Relaxed structures: Ti3Ru2Pt

Films of Ti3Ru2Pt with (110) faces were cut to different thicknesses. Each has the bulk's composition, and bare surfaces. The in-plane lattice was held at the bulk's, and all atoms relaxed.

The (110) surface of Ti3Ru2Pt (P4/mmm), 4.4 Å film, relaxed in r2SCAN:
12
Lattice="9.096 0 0 0 4.4215 0 0 0 15.1948" pbc="T T F"
Ti 0 2.211 6.537
Ti 2.93 2.211 6.505
Ti 6.166 2.211 6.505
Pt 4.548 0 6.635
Ru 1.53 0 6.669
Ru 7.566 0 6.669
Ru 1.53 2.211 8.526
Ru 7.566 2.211 8.526
Pt 4.548 2.211 8.56
Ti 0 0 8.657
Ti 2.93 0 8.69
Ti 6.166 0 8.69

The (110) surface of Ti3Ru2Pt (P4/mmm), 4.4 Å film, relaxed in PBEsol:
12
Lattice="9.05 0 0 0 4.3897 0 0 0 15.1948" pbc="T T F"
Ti 0 2.195 6.543
Ti 2.919 2.195 6.502
Ti 6.131 2.195 6.502
Pt 4.525 0 6.646
Ru 1.522 0 6.674
Ru 7.528 0 6.674
Ru 1.522 2.195 8.521
Pt 4.525 2.195 8.549
Ru 7.528 2.195 8.521
Ti 0 0 8.651
Ti 2.919 0 8.693
Ti 6.131 0 8.693

The (110) surface of Ti3Ru2Pt (P4/mmm), 6.6 Å film, relaxed in r2SCAN:
18
Lattice="9.096 0 0 0 4.4215 0 0 0 17.3897" pbc="T T F"
Ti 2.951 2.211 6.424
Ti 6.145 2.211 6.424
Ti 0 2.211 6.532
Pt 4.548 0 6.602
Ru 1.535 0 6.67
Ru 7.561 0 6.67
Ti 0 0 8.695
Ti 2.95 0 8.695
Ti 6.146 0 8.695
Ru 1.55 2.211 8.695
Pt 4.548 2.211 8.695
Ru 7.546 2.211 8.695
Ru 1.535 0 10.719
Ru 7.561 0 10.719
Pt 4.548 0 10.788
Ti 0 2.211 10.857
Ti 2.951 2.211 10.965
Ti 6.145 2.211 10.965

The (110) surface of Ti3Ru2Pt (P4/mmm), 6.6 Å film, relaxed in PBEsol:
18
Lattice="9.05 0 0 0 4.3897 0 0 0 17.3897" pbc="T T F"
Ti 2.935 2.195 6.438
Ti 6.115 2.195 6.438
Pt 4.525 0 6.613
Ti 0 2.195 6.552
Ru 1.525 0 6.677
Ru 7.525 0 6.677
Ti 0 0 8.695
Ti 2.938 0 8.695
Ti 6.112 0 8.695
Ru 1.543 2.195 8.695
Pt 4.525 2.195 8.695
Ru 7.507 2.195 8.695
Ru 1.525 0 10.713
Ru 7.525 0 10.713
Pt 4.525 0 10.777
Ti 0 2.195 10.837
Ti 2.935 2.195 10.952
Ti 6.115 2.195 10.952

The (110) surface of Ti3Ru2Pt (P4/mmm), 8.8 Å film, relaxed in r2SCAN:
24
Lattice="9.096 0 0 0 4.4215 0 0 0 19.5845" pbc="T T F"
Ti 2.933 2.211 6.403
Ti 6.163 2.211 6.403
Ti 0 2.211 6.491
Pt 4.548 0 6.586
Ru 1.535 0 6.688
Ru 7.561 0 6.688
Ti 2.96 0 8.649
Ti 6.136 0 8.649
Ti 0 0 8.678
Ru 1.54 2.211 8.695
Pt 4.548 2.211 8.661
Ru 7.556 2.211 8.695
Ru 1.54 0 10.889
Pt 4.548 0 10.923
Ru 7.556 0 10.889
Ti 0 2.211 10.906
Ti 2.96 2.211 10.936
Ti 6.136 2.211 10.936
Ru 1.535 2.211 12.897
Ru 7.561 2.211 12.897
Pt 4.548 2.211 12.999
Ti 0 0 13.094
Ti 2.933 0 13.181
Ti 6.163 0 13.181

The (110) surface of Ti3Ru2Pt (P4/mmm), 8.8 Å film, relaxed in PBEsol:
24
Lattice="9.05 0 0 0 4.3897 0 0 0 19.5845" pbc="T T F"
Ti 2.922 2.195 6.425
Ti 6.128 2.195 6.425
Ti 0 2.195 6.527
Pt 4.525 0 6.604
Ru 1.527 0 6.699
Ru 7.523 0 6.699
Ti 0 0 8.689
Ti 2.945 0 8.664
Ti 6.105 0 8.664
Ru 1.531 2.195 8.701
Pt 4.525 2.195 8.658
Ru 7.519 2.195 8.701
Ru 1.531 0 10.884
Pt 4.525 0 10.926
Ru 7.519 0 10.884
Ti 0 2.195 10.895
Ti 2.945 2.195 10.921
Ti 6.105 2.195 10.921
Ru 1.527 2.195 12.886
Ru 7.523 2.195 12.886
Pt 4.525 2.195 12.98
Ti 0 0 13.057
Ti 2.922 0 13.16
Ti 6.128 0 13.16
